Relaxed structures: TiHfCN

A uniaxial stress strained TiHfCN along [1-100]. Positive strain is tensile. The atoms and the rest of the lattice relaxed, so that the only stress is the imposed one.

TiHfCN (R3m), +1.2% uniaxial strain along [1-100], relaxed in PBE:
{"group": "Cm", "cell": {"a": 5.533, "b": 3.149, "c": 5.444, "beta": 109.8}, "sites": [["C", "2a", 0.2546, 0.5, 0.2624], ["Hf", "2a", 0, 0, 0.0015], ["N", "2a", 0.2462, 0, 0.7409], ["Ti", "2a", 0.4991, 0, 0.4952]]}

TiHfCN (R3m), +2.4% uniaxial strain along [1-100], relaxed in PBE:
{"group": "Cm", "cell": {"a": 5.598, "b": 3.143, "c": 5.441, "beta": 110.11}, "sites": [["C", "2a", 0.2449, 0, 0.7378], ["Hf", "2a", 0.0006, 0, 0.9986], ["N", "2a", 0.2545, 0.5, 0.2588], ["Ti", "2a", 0.0001, 0.5, 0.5048]]}

TiHfCN (R3m), +3.6% uniaxial strain along [1-100], relaxed in PBE:
{"group": "Cm", "cell": {"a": 5.664, "b": 3.136, "c": 5.44, "beta": 110.46}, "sites": [["C", "2a", 0.2557, 0.5, 0.262], ["Hf", "2a", 0.4988, 0.5, 0.0013], ["N", "2a", 0.2447, 0, 0.7416], ["Ti", "2a", 0.0009, 0.5, 0.4952]]}

TiHfCN (R3m), +3.6% uniaxial strain along [1-100], other dimensions held, relaxed in PBE:
{"group": "Cm", "cell": {"a": 5.664, "b": 3.156, "c": 5.472, "beta": 110.18}, "sites": [["C", "2a", 0.2448, 0, 0.7383], ["Hf", "2a", 0.0009, 0, 0.9985], ["N", "2a", 0.2547, 0.5, 0.2579], ["Ti", "2a", 0.4997, 0, 0.5053]]}
